Relaxed structures: Ga4Al4P3As5

In Ga4Al4P3As5, one Ga atom in 8 (site 4 of 4) was replaced by Si, Cd or Sn. All runs used one cell of 32 atoms, in which the atoms and the lattice relaxed.

Ga4Al4P3As5 (Pm), relaxed in PBEsol:
{"group": "Pm", "cell": {"a": 6.829, "b": 3.939, "c": 12.957, "beta": 90.0}, "sites": [["Al", "1a", 0.1588, 0, 0.746], ["Al", "1a", 0.168, 0, 0.2483], ["Al", "1b", 0.3408, 0.5, 0.9961], ["Al", "1b", 0.6734, 0.5, 0.7511], ["As", "1a", 0.1635, 0, 0.9354], ["As", "1a", 0.1642, 0, 0.4373], ["As", "1a", 0.831, 0, 0.188], ["As", "1b", 0.3359, 0.5, 0.6869], ["As", "1b", 0.3385, 0.5, 0.1858], ["Ga", "1a", 0.8251, 0, 0.9986], ["Ga", "1a", 0.8262, 0, 0.5033], ["Ga", "1b", 0.3397, 0.5, 0.4987], ["Ga", "1b", 0.6682, 0.5, 0.2571], ["P", "1a", 0.8298, 0, 0.6874], ["P", "1b", 0.668, 0.5, 0.4405], ["P", "1b", 0.6689, 0.5, 0.9354]]}

Si substituting for Ga (site 4 of 4) in Ga4Al4P3As5 (Pm), 1 in 8, relaxed in PBEsol:
32
Lattice="-6.7977 -3.9708 0.0017 6.7977 -3.9708 -0.0017 -0.0033 -3.9708 12.8647" pbc="T T T"
As -1.176 -7.942 2.336
As -4.518 -5.96 2.399
As 2.28 -5.953 2.397
As -1.15 -3.971 2.413
Al 1.129 -7.942 3.167
Al 1.137 -3.971 3.206
Ga 4.539 -5.969 3.278
Ga -2.259 -5.944 3.28
As 1.115 -7.942 5.619
As 1.133 -3.971 5.642
P -2.239 -5.964 5.657
P 4.558 -5.949 5.656
Ga -4.481 -5.952 6.411
Ga 2.317 -5.96 6.409
Ga -1.183 -7.942 6.495
Ga -1.18 -3.971 6.46
P -1.169 -3.971 8.847
P -1.171 -7.942 8.882
As -4.517 -5.958 8.854
As 2.28 -5.955 8.852
Al 1.085 -7.942 9.597
Al 1.073 -3.971 9.594
Al 4.584 -5.968 9.678
Al -2.213 -5.945 9.679
As 1.123 -7.942 12.037
P -2.218 -9.96 12.074
As -5.719 -7.942 12.068
P -2.218 -5.923 12.074
Al 2.315 -9.904 12.823
Ga -1.195 -7.942 12.827
Si 5.56 -7.942 12.794
Al 2.315 -5.98 12.823

Cd substituting for Ga (site 4 of 4) in Ga4Al4P3As5 (Pm), 1 in 8, relaxed in PBEsol:
32
Lattice="-6.811 -3.962 0 6.811 -3.962 0 -0.0001 -3.962 13.0612" pbc="T T T"
Cd 5.565 -3.962 0.004
As -4.5 -5.939 2.421
As 2.311 -5.947 2.421
As -1.163 -3.962 2.44
As -1.167 -7.924 2.559
Al 1.145 -3.962 3.239
Al 1.147 -7.924 3.266
Ga 4.559 -5.951 3.404
Ga -2.252 -5.935 3.404
As 1.142 -7.924 5.71
As 1.121 -3.962 5.703
P 4.554 -5.958 5.778
P -2.257 -5.928 5.778
Ga -4.502 -5.943 6.523
Ga 2.309 -5.943 6.523
Ga -1.173 -7.924 6.552
Ga -1.178 -3.962 6.617
P -1.149 -7.924 8.936
As -4.536 -5.938 8.955
As 2.275 -5.948 8.955
P -1.164 -3.962 9.001
Al 1.099 -3.962 9.746
Al 1.08 -7.924 9.752
Al -2.229 -5.971 9.79
Al 4.582 -5.915 9.79
P -2.286 -9.814 12.149
P -2.286 -6.034 12.149
As -5.623 -7.924 12.176
As 1.12 -7.924 12.221
Al 2.336 -9.915 13.006
Ga -1.215 -7.924 13.023
Al 2.336 -5.933 13.006

Sn substituting for Ga (site 4 of 4) in Ga4Al4P3As5 (Pm), 1 in 8, relaxed in PBEsol:
32
Lattice="-6.8788 -3.9773 0.0003 6.8788 -3.9773 -0.0003 -0.0007 -3.9773 12.9818" pbc="T T T"
As -4.55 -5.977 2.423
As 2.329 -5.955 2.423
As -1.159 -3.977 2.456
As -1.163 -7.955 2.597
Al 1.192 -7.955 3.238
Al 1.153 -3.977 3.25
Ga 4.581 -6.001 3.38
Ga -2.297 -5.931 3.38
As 1.136 -7.955 5.68
As 1.128 -3.977 5.699
P -2.289 -5.957 5.752
P 4.589 -5.975 5.751
Ga -1.195 -7.955 6.503
Ga -4.548 -5.962 6.461
Ga 2.33 -5.97 6.461
Ga -1.198 -3.977 6.55
P -1.166 -7.955 8.9
As -4.584 -5.956 8.902
As 2.295 -5.976 8.902
P -1.18 -3.977 8.955
Al 1.103 -3.977 9.629
Al 1.084 -7.955 9.667
Al -2.264 -5.987 9.696
Al 4.615 -5.945 9.696
P -2.343 -9.828 12.083
As -5.586 -7.955 12.084
As 1.123 -7.955 12.135
P -2.343 -6.082 12.083
Al 2.347 -9.911 12.95
Sn 5.69 -7.955 12.943
Al 2.347 -5.998 12.95
Ga -1.191 -7.955 12.976
